Relaxed structures: Cu2CdGeSTe3

In Cu2CdGeSTe3, one Te atom in 12 (site 1 of 2) was replaced by P, Br or I. All runs used one cell of 32 atoms, in which the atoms and the lattice relaxed.

Cu2CdGeSTe3 (Cm), relaxed in r2SCAN:
{"group": "Cm", "cell": {"a": 8.487, "b": 8.523, "c": 7.124, "beta": 125.53}, "sites": [["Cd", "2a", 0.0296, 0.5, 0.5404], ["Cu", "4b", 0.0007, 0.2241, 0.9987], ["Ge", "2a", 0.494, 0.5, 0.5324], ["S", "2a", 0.4052, 0.5, 0.7838], ["Te", "2a", 0.3756, 0, 0.8058], ["Te", "4b", 0.3702, 0.2627, 0.2467]]}

P substituting for Te (site 1 of 2) in Cu2CdGeSTe3 (Cm), 1 in 12, relaxed in r2SCAN:
32
Lattice="0 8.4397 0 -8.2812 4.2198 5.8307 8.4487 -4.2198 5.7697" pbc="T T T"
Te 0.21 4.22 1.128
S -0.05 8.44 1.25
Cd 2.337 0 2.449
Cd -2.135 4.22 2.709
Ge 2.31 4.22 2.715
Ge -1.84 8.44 2.73
Te 2.167 2.165 4.312
Te 2.167 6.275 4.312
Te -2.043 2.007 4.418
Te -6.135 6.218 4.427
Te -2.043 6.433 4.418
Te -6.135 10.661 4.427
Cu 4.256 -1.895 5.776
Cu 4.256 1.895 5.776
Cu 0.081 2.344 5.795
Cu 0.081 6.096 5.795
Cu -4.072 2.141 6.043
Cu -4.072 6.299 6.043
Te 0.312 0 6.928
P -3.804 4.22 6.909
Te 4.486 4.22 6.925
S 4.166 0 7.043
S -4.228 8.44 7.049
S -0.055 4.22 7.069
Ge -2.003 4.22 8.369
Ge 2.393 0 8.522
Cd 2.099 4.22 8.485
Cd -2.081 8.44 8.476
Te -1.932 2.247 10.124
Te -1.932 6.193 10.124
Cu 0.162 1.884 11.582
Cu 0.162 6.556 11.582

P substituting for Te (site 1 of 2) in Cu2CdGeSTe3 (Cm), 1 in 12, relaxed in PBEsol:
32
Lattice="0 8.3575 0 -8.2093 4.1787 5.7923 8.3677 -4.1787 5.7208" pbc="T T T"
Te 0.198 4.179 1.101
S -0.02 8.357 1.223
Cd 2.324 0 2.419
Cd -2.108 4.179 2.692
Ge 2.291 4.179 2.703
Ge -1.809 8.357 2.715
Te 2.134 2.121 4.293
Te 2.134 6.237 4.293
Te -2.048 1.999 4.406
Te -6.088 6.174 4.415
Te -2.048 6.358 4.406
Te -6.088 10.541 4.415
Cu 4.206 -1.872 5.732
Cu 4.206 1.872 5.732
Cu 0.065 2.326 5.752
Cu 0.065 6.031 5.752
Cu -4.061 2.093 6.012
Cu -4.061 6.264 6.012
P -3.775 4.179 6.826
Te 4.441 4.179 6.847
Te 0.297 0 6.85
S 4.149 0 6.97
S -0.028 4.179 7.006
S -4.174 8.357 6.985
Ge -1.98 4.179 8.305
Cd 2.097 4.179 8.415
Cd -2.056 8.357 8.407
Ge 2.374 0 8.458
Te -1.927 2.214 10.064
Te -1.927 6.144 10.064
Cu 0.146 1.864 11.496
Cu 0.146 6.494 11.496

Br substituting for Te (site 1 of 2) in Cu2CdGeSTe3 (Cm), 1 in 12, relaxed in r2SCAN:
32
Lattice="0 8.5082 0 -8.4019 4.2541 5.7447 8.6972 -4.2541 5.8651" pbc="T T T"
Cu 0.02 1.898 0.086
Cu 0.02 6.611 0.086
Te 0.287 4.254 1.177
S -0.187 8.508 1.328
Cd 1.953 0 2.723
Cd -2.176 4.254 2.658
Ge 2.427 4.254 2.74
Ge -1.992 8.508 2.773
Te -1.964 2.052 4.421
Te 2.37 2.218 4.384
Te 2.37 6.291 4.384
Te -1.964 6.456 4.421
Cu -4.186 6.774 5.642
Cu -4.186 10.242 5.642
Cu 4.507 -1.902 5.828
Cu 4.507 1.902 5.828
Cu 0.22 2.326 5.798
Cu 0.22 6.182 5.798
Br -4.379 4.254 6.759
Te 0.432 0 6.961
S 0.153 4.254 6.993
Te 4.659 4.254 6.986
S 4.365 0 7.09
S -4.154 8.508 7.074
Ge -1.768 4.254 8.376
Cd 2.229 4.254 8.441
Ge 2.555 0 8.535
Cd -1.959 8.508 8.574
Te 2.393 2.051 10.168
Te -1.747 2.277 10.182
Te -1.747 6.231 10.182
Te 2.393 6.457 10.168

Br substituting for Te (site 1 of 2) in Cu2CdGeSTe3 (Cm), 1 in 12, relaxed in PBEsol:
32
Lattice="0 8.4291 0 -8.3295 4.2146 5.7029 8.6104 -4.2146 5.8051" pbc="T T T"
Cu 0.009 1.877 0.087
Cu 0.009 6.552 0.087
Te 0.278 4.215 1.136
S -0.177 8.429 1.296
Cd -2.145 4.215 2.62
Cd 1.929 0 2.689
Ge 2.414 4.215 2.71
Ge -1.987 8.429 2.753
Te -6.252 6.255 4.301
Te -6.252 10.603 4.301
Te -1.953 2.053 4.394
Te 2.333 2.182 4.359
Te 2.333 6.247 4.359
Te -1.953 6.376 4.394
Cu -4.144 6.673 5.624
Cu -4.144 10.185 5.624
Cu 0.203 2.305 5.748
Cu 0.203 6.124 5.748
Cu 4.447 -1.885 5.772
Cu 4.447 1.885 5.772
Br -4.296 4.215 6.716
Te 0.413 0 6.881
S 0.156 4.215 6.919
Te 4.581 4.215 6.895
S 4.345 0 6.999
S -4.092 8.429 6.992
Ge -1.768 4.215 8.299
Cd 2.199 4.215 8.38
Ge 2.536 0 8.462
Cd -1.947 8.429 8.481
Te -1.753 2.244 10.1
Te -1.753 6.185 10.1

I substituting for Te (site 1 of 2) in Cu2CdGeSTe3 (Cm), 1 in 12, relaxed in r2SCAN:
32
Lattice="0 8.5316 0 -8.4512 4.2658 5.7866 8.7118 -4.2658 5.8545" pbc="T T T"
Cu 0.002 1.914 0.052
Cu 0.002 6.618 0.052
Te 0.272 4.266 1.164
S -0.159 8.532 1.292
Cd -2.186 4.266 2.655
Ge 2.412 4.266 2.722
Ge -1.973 8.532 2.737
Cd 1.888 0 2.794
Te -6.344 6.314 4.343
Te -6.344 10.749 4.343
Te -1.988 2.04 4.396
Te 2.334 2.241 4.4
Te 2.334 6.29 4.4
Te -1.988 6.492 4.396
Te 6.612 -2.039 4.457
Te 6.612 2.039 4.457
Cu -4.205 6.809 5.638
Cu -4.205 10.255 5.638
Cu 4.459 -1.905 5.847
Cu 4.459 1.905 5.847
Cu 0.174 2.331 5.809
Cu 0.174 6.201 5.809
I -4.146 4.266 6.917
Te 0.398 0 6.97
S 0.135 4.266 7.007
Te 4.651 4.266 6.987
S 4.345 0 7.101
S -4.203 8.532 7.091
Ge 2.53 0 8.55
Ge -1.667 4.266 8.529
Cd 2.234 4.266 8.468
Cd -2.003 8.532 8.542

I substituting for Te (site 1 of 2) in Cu2CdGeSTe3 (Cm), 1 in 12, relaxed in PBEsol:
32
Lattice="0 8.4499 0 -8.377 4.225 5.7395 8.6298 -4.225 5.7988" pbc="T T T"
Cu -0.007 1.892 0.05
Cu -0.007 6.558 0.05
Te 0.26 4.225 1.126
S -0.141 8.45 1.258
Cd -2.158 4.225 2.625
Ge 2.396 4.225 2.693
Ge -1.959 8.45 2.713
Cd 1.872 0 2.759
Te -6.292 6.264 4.333
Te -6.292 10.635 4.333
Te 6.537 -2.034 4.422
Te -1.975 2.039 4.372
Te 6.537 2.034 4.422
Te 2.301 2.207 4.376
Te 2.301 6.243 4.376
Te -1.975 6.411 4.372
Cu -4.164 6.698 5.623
Cu -4.164 10.202 5.623
Cu 4.404 -1.885 5.794
Cu 4.404 1.885 5.794
Cu 0.16 2.311 5.758
Cu 0.16 6.139 5.758
Te 0.384 0 6.888
I -4.09 4.225 6.853
S 0.148 4.225 6.93
Te 4.585 4.225 6.897
S 4.328 0 7.017
S -4.144 8.45 7.006
Cd 2.214 4.225 8.401
Cd -1.987 8.45 8.449
Ge 2.511 0 8.477
Ge -1.652 4.225 8.455
